TiTaAgAl3 (Amm2)

The starting structure is that of TiAl2 (Cmmm), with 1/2 of the Ti replaced by Ta and 1/4 of the Al replaced by Ag in one ordered arrangement.

How was it computed?
We optimised the atoms and lattice with plane-wave PBE in GPAW, keeping the symmetry. For comparison we relaxed it with the machine-learned potential PET-MAD-S 1.6.

Computing times, on virtual CPUs of a shared server
Method | k-points | One run
PBE (GPAW) | 9×10×10 | 3 min on 4 CPUs
PET-MAD-S 1.6 | n/a | under 1 s on 1 CPU
One run is the wall time to compute the 6-atom cell from scratch, at fixed geometry with those k-points, plus any analysis of its bands, orbitals and charges, which differs between methods.

The density of states is a broadened average over interpolated bands, and can be 20% or more from the value at the Fermi level itself.

Where are the atoms?
Orthorhombic, Amm2 (No. 38), with a = 4.156 Å, b = 3.987 Å, c = 11.987 Å
Al 2a (0, 0, 0.5022), 2b (1/2, 0, 0.0003), 2b (1/2, 0, 0.3260)
Ti 2a (0, 0, 0.8419)
Ag 2b (1/2, 0, 0.6700)
Ta 2a (0, 0, 0.1596)

What does the calculation predict?
Property | PBE | PET-MAD-S 1.6
Formation energy (eV/atom) | −0.197 | −0.228
Volume per atom (Å³) | 16.55 | 16.20
Bulk modulus (GPa) | n/a | 118
Density of states at E_F (states/eV per atom) | 0.47 | n/a

It has no band gap in PBE, and the states at the Fermi level are mainly Ti d and Ta d. The force field EAM has no result, as it relaxes the parent to another structure.

What is known of its stability?
At 0 K, PET-MAD-S 1.6 finds no imaginary vibration in a supercell of 48 atoms.